Relaxed structures: KAs4N3O6

In KAs4N3O6, every K atom was replaced by Na, Rb or Cs. Each began in the structure of KAs4N3O6, and the atoms and the lattice relaxed within its symmetry.

KAs4N3O6 (P6/mmm), relaxed in r2SCAN+D3(BJ) (VASP):
{"group": "P6/mmm", "cell": {"a": 5.227, "c": 9.314}, "sites": [["As", "4h", "1/3", "2/3", 0.2728], ["K", "1a", 0, 0, 0], ["N", "1b", 0, 0, 0.5], ["N", "2e", 0, 0, 0.373], ["O", "6i", 0, 0.5, 0.168]]}

KAs4N3O6 (P6/mmm), relaxed in rev-vdW-DF2 (VASP):
{"group": "P6/mmm", "cell": {"a": 5.29, "c": 9.399}, "sites": [["As", "4h", "1/3", "2/3", 0.2725], ["K", "1a", 0, 0, 0], ["N", "1b", 0, 0, 0.5], ["N", "2e", 0, 0, 0.3735], ["O", "6i", 0, 0.5, 0.1664]]}

KAs4N3O6 (P6/mmm), relaxed in LDA (Quantum ESPRESSO):
{"group": "P6/mmm", "cell": {"a": 5.215, "c": 9.125}, "sites": [["As", "4h", "1/3", "2/3", 0.2729], ["K", "1a", 0, 0, 0], ["N", "1b", 0, 0, 0.5], ["N", "2e", 0, 0, 0.3707], ["O", "6i", 0, 0.5, 0.1636]]}

KAs4N3O6 (P6/mmm), relaxed in r2SCAN+rVV10 (VASP):
{"group": "P6/mmm", "cell": {"a": 5.229, "c": 9.242}, "sites": [["As", "4h", "1/3", "2/3", 0.273], ["K", "1a", 0, 0, 0], ["N", "1b", 0, 0, 0.5], ["N", "2e", 0, 0, 0.3719], ["O", "6i", 0, 0.5, 0.1672]]}

NaAs4N3O6 (P6/mmm), unstable to distortion according to a learned potential, relaxed in rev-vdW-DF2 (VASP) (doubtful: two programs disagree under rev-vdW-DF2):
{"group": "P6/mmm", "cell": {"a": 5.271, "c": 9.26}, "sites": [["As", "4h", "1/3", "2/3", 0.2687], ["N", "1b", 0, 0, 0.5], ["N", "2e", 0, 0, 0.3716], ["Na", "1a", 0, 0, 0], ["O", "6i", 0, 0.5, 0.1606]]}

NaAs4N3O6 (P6/mmm), unstable to distortion according to a learned potential, relaxed in LDA (Quantum ESPRESSO):
{"group": "P6/mmm", "cell": {"a": 5.2, "c": 9.032}, "sites": [["As", "4h", "1/3", "2/3", 0.2697], ["N", "1b", 0, 0, 0.5], ["N", "2e", 0, 0, 0.3694], ["Na", "1a", 0, 0, 0], ["O", "6i", 0, 0.5, 0.159]]}

RbAs4N3O6 (P6/mmm), relaxed in rev-vdW-DF2 (VASP):
{"group": "P6/mmm", "cell": {"a": 5.302, "c": 9.603}, "sites": [["As", "4h", "1/3", "2/3", 0.2769], ["N", "1b", 0, 0, 0.5], ["N", "2e", 0, 0, 0.3761], ["O", "6i", 0, 0.5, 0.1733], ["Rb", "1a", 0, 0, 0]]}

RbAs4N3O6 (P6/mmm), relaxed in LDA (Quantum ESPRESSO):
{"group": "P6/mmm", "cell": {"a": 5.228, "c": 9.321}, "sites": [["As", "4h", "1/3", "2/3", 0.2767], ["N", "1b", 0, 0, 0.5], ["N", "2e", 0, 0, 0.3734], ["O", "6i", 0, 0.5, 0.1701], ["Rb", "1a", 0, 0, 0]]}

CsAs4N3O6 (P6/mmm), relaxed in rev-vdW-DF2 (VASP):
{"group": "P6/mmm", "cell": {"a": 5.311, "c": 10.071}, "sites": [["As", "4h", "1/3", "2/3", 0.2861], ["Cs", "1a", 0, 0, 0], ["N", "1b", 0, 0, 0.5], ["N", "2e", 0, 0, 0.3819], ["O", "6i", 0, 0.5, 0.1875]]}

CsAs4N3O6 (P6/mmm), relaxed in LDA (Quantum ESPRESSO):
{"group": "P6/mmm", "cell": {"a": 5.238, "c": 9.751}, "sites": [["As", "4h", "1/3", "2/3", 0.2855], ["Cs", "1a", 0, 0, 0], ["N", "1b", 0, 0, 0.5], ["N", "2e", 0, 0, 0.3789], ["O", "6i", 0, 0.5, 0.1837]]}

CsAs4N3O6 (P6/mmm), relaxed in r2SCAN+rVV10 (VASP):
{"group": "P6/mmm", "cell": {"a": 5.249, "c": 9.957}, "sites": [["As", "4h", "1/3", "2/3", 0.2876], ["Cs", "1a", 0, 0, 0], ["N", "1b", 0, 0, 0.5], ["N", "2e", 0, 0, 0.3811], ["O", "6i", 0, 0.5, 0.1898]]}

RbAs4N3O6 (P6/mmm), held on the lattice of KAs4N3O6, relaxed in r2SCAN+D3(BJ) (VASP):
{"group": "P6/mmm", "cell": {"a": 5.228, "c": 9.311}, "sites": [["As", "4h", "1/3", "2/3", 0.2785], ["N", "1b", 0, 0, 0.5], ["N", "2e", 0, 0, 0.373], ["O", "6i", 0, 0.5, 0.1739], ["Rb", "1a", 0, 0, 0]]}

RbAs4N3O6 (P6/mmm), held on the lattice of KAs4N3O6, relaxed in rev-vdW-DF2 (VASP):
{"group": "P6/mmm", "cell": {"a": 5.29, "c": 9.399}, "sites": [["As", "4h", "1/3", "2/3", 0.2778], ["N", "1b", 0, 0, 0.5], ["N", "2e", 0, 0, 0.3735], ["O", "6i", 0, 0.5, 0.1719], ["Rb", "1a", 0, 0, 0]]}

RbAs4N3O6 (P6/mmm), held on the lattice of KAs4N3O6, relaxed in LDA (Quantum ESPRESSO):
{"group": "P6/mmm", "cell": {"a": 5.215, "c": 9.126}, "sites": [["As", "4h", "1/3", "2/3", 0.2777], ["N", "1b", 0, 0, 0.5], ["N", "2e", 0, 0, 0.3707], ["O", "6i", 0, 0.5, 0.1687], ["Rb", "1a", 0, 0, 0]]}
